Magnetic moments of ScMn2Al9 (P6/mmm)

The starting structure is that of CaCo2Al9 (P6/mmm), with Co replaced by Mn, and Ca replaced by Sc.

Method
VASP relaxed the atoms and the lattice in PBE, with PBE PAW potentials (Al, Sc_sv, Mn_pv), a 520 eV cutoff, Gaussian smearing of 0.1 eV and 4×4×9 k-points along the computed cell's own vectors. The spins are collinear and spin–orbit coupling is left out, so no moment has an orbital part. An atom's moment is the part within a sphere round it, so the atoms' moments needn't add up to the cell's. In a test, such moments on V to Ni lay typically 0.2 to 0.4 μB from measured ordered moments. In a test, a search of spin orders like the one below ended with antiparallel spins for three in four known antiferromagnets, and with parallel ones for seven in eight ferromagnets.

Computing times, on virtual CPUs of a shared server
Method | k-points | Work | Runs | Total CPU time
PBE (VASP) | 4×4×9 | 1 cell of 12 atoms, relaxed | 8 | 3.8 h
A total includes any relaxation, mostly from another method's geometry, and further runs for band edges, spin states, other properties or references, whose cells and meshes can differ.

The atoms moved far, or the cell changed much in shape, as it relaxed. So its bonds may not be those of the starting structure. The PBE formation energy is against the pure elements, each relaxed by the same method, and has no fitted corrections. In a test on known compounds, such values lay typically 0.05 eV per atom from measured enthalpies, and over 0.18 in one case of ten. It doesn't show whether the crystal is stable against other compounds.

Results
Property | Method and value
Net spin moment of the 12-atom cell | PBE gives 2.63 μB
Formation energy | PBE gives −0.197 eV/atom
Volume | PBE gives 15.81 Å³ per atom

In PBE the state given has parallel spins, and no gap or one of under 0.1 eV. Its spins started with sizes of 4 μB on Mn. The crystal was first relaxed from a start with parallel spins, and two other patterns of signs were then tried at that geometry. The first state is the one given. The nearest other had antiparallel spins that cancel, and lay within 1 meV per atom of Mn of it, above or below. So small a difference leaves the true order open. The relaxation kept the symmetry of the atoms and their starting spins. Any distortions of under 0.02 Å were then averaged out.

Structure
The crystal is hexagonal, P6/mmm (No. 191), with a = 8.591 Å, c = 2.969 Å. These and the sites are of the conventional cell, and the computed one has 12 atoms.

Element | Site | Position | Spin moment in PBE (μB)
Al | 3f | 0, 1/2, 0 | −0.02
Al | 6m | 0.1863, 0.3726, 1/2 | −0.02
Sc | 1a | 0, 0, 0 | −0.05
Mn | 2c | 1/3, 2/3, 0 | 1.61